Relaxed structures: HfZr3O8

The amount of N in HfZr3O8 was varied, by putting it in place of one O atom (site 1 of 6) in cells of 24 and 12 atoms. In each cell the atoms and the lattice relaxed.

N substituting for O (site 1 of 6) in HfZr3O8 (Amm2), 6.25% N, spin-polarized, relaxed in PBE (Quantum ESPRESSO):
24
Lattice="7.3151 0 0 0 7.2283 0 3.6575 -3.6142 5.2357" pbc="T T T"
Zr 7.315 3.653 0.04
Zr 7.315 7.189 0.04
O 1.863 -0.042 0.996
O 5.452 -0.042 0.996
O 1.863 3.657 0.996
O 5.452 3.657 0.996
O 3.658 1.807 1.531
O 7.315 5.421 1.582
N 7.315 1.807 1.663
O 3.658 5.421 1.661
Zr 1.872 1.807 2.594
Zr 5.443 1.807 2.594
Zr 5.493 5.421 2.615
Zr 9.137 5.421 2.615
O 5.48 -0.004 3.634
O 9.151 -0.004 3.634
O 5.48 3.618 3.634
O 9.151 3.618 3.634
O 7.315 -1.807 4.192
O 3.658 1.807 4.191
O 7.315 1.807 4.217
O 3.658 -1.807 4.352
Hf 7.315 -0.008 5.211
Hf 7.315 3.622 5.211

N substituting for O (site 1 of 6) in HfZr3O8 (Amm2), 12.5% N, spin-polarized, relaxed in PBE (Quantum ESPRESSO):
12
Lattice="0 3.6145 0 3.7062 0 -5.186 -3.7062 0 -5.186" pbc="T T T"
Zr 0 0 -10.289
N 0 1.807 -8.723
O -1.881 0 -6.767
O 1.881 0 -6.767
O 0 1.807 -6.249
Hf 0 0 -5.226
O -1.795 0 -4.203
O 1.795 0 -4.203
O 0 1.807 -3.645
Zr -1.808 1.807 -2.617
Zr 1.808 1.807 -2.617
O 0 1.807 -0.926
